Crystal record: Na3AgCr2O6 (P6322)

The starting structure is that of Ag2SnO3 (P6322), with Sn replaced by Cr, and the Ag on one of its sites replaced by Na.

VASP relaxed the atoms and the lattice in PBE+U, with PBE PAW potentials (O, Na_pv, Cr_pv, Ag), a 520 eV cutoff, Gaussian smearing of 0.05 eV, U = 3.7 eV on Cr d and 5×5×2 k-points along the computed cell's own vectors. r2SCAN was run once at that geometry, with no U, from the same starting spins. Its potential for Cr has the 3p shell in the core. The spins are collinear and spin–orbit coupling is left out, so no moment has an orbital part. An atom's moment is the part within a sphere round it, so the atoms' moments needn't add up to the cell's. In a test, such moments on V to Ni lay typically 0.2 to 0.4 μB from measured ordered moments. In a test, a search of spin orders like the one below ended with antiparallel spins for three in four known antiferromagnets, and with parallel ones for seven in eight ferromagnets.

Computing times, on virtual CPUs of a shared server
Method | k-points | Work | Runs | Total CPU time
PBE+U (VASP) | 5×5×2 | 1 cell of 24 atoms, relaxed | 5 | 78 min
r2SCAN (VASP) | 5×5×2 | 1 cell of 24 atoms, fixed geometry | 1 | 55 min
A total includes any relaxation, mostly from another method's geometry, and further runs for band edges, spin states, other properties or references, whose cells and meshes can differ.

A machine-learned potential finds that the relaxed structure, once disturbed, distorts and gains about 274 meV per atom or more. The PBE+U formation energy is against the pure elements, each relaxed by the same method but with no U on Cr. It includes the fitted corrections of Wang et al. (2021) that the Materials Project uses: −0.687 eV for each O and −1.999 eV for each Cr. In a test on known compounds, such values lay typically 0.05 eV per atom from measured enthalpies, and over 0.18 in one case of ten. It doesn't show whether the crystal is stable against other compounds.

The crystal is hexagonal, P6322 (No. 182), with a = 5.489 Å, c = 12.644 Å. These and the sites are of the conventional cell, and the computed one has 24 atoms.

Element | Site | Position | Spin moment in PBE+U (μB) | Spin moment in r2SCAN (μB)
O | 12i | 0.0277, 1/3, 0.1670 | −0.22 | −0.19
Na | 6g | 0, 0.3385, 0 | 0.00 | 0.00
Cr | 2c | 1/3, 2/3, 1/4 | 2.95 | 2.84
Cr | 2b | 0, 0, 1/4 | 2.95 | 2.84
Ag | 2d | 2/3, 1/3, 1/4 | −0.58 | −0.56

Property | Method and value
Net spin moment of the 24-atom cell | PBE+U gives 8.00 μB, r2SCAN gives 8.00 μB
Formation energy | PBE+U gives −1.521 eV/atom
Volume | PBE+U gives 13.75 Å³ per atom

In PBE+U the state given has antiparallel spins that don't cancel, and a gap at the computed k-points. Its spins started with sizes of 4 μB on Cr. The crystal was first relaxed from a start with parallel spins, and two other patterns of signs were then tried at that geometry. The first state is the one given. The nearest other had antiparallel spins that cancel, and lay within 1 meV per atom of Cr of it, above or below. So small a difference leaves the true order open. The relaxation kept the symmetry of the atoms and their starting spins. Any distortions of under 0.02 Å were then averaged out.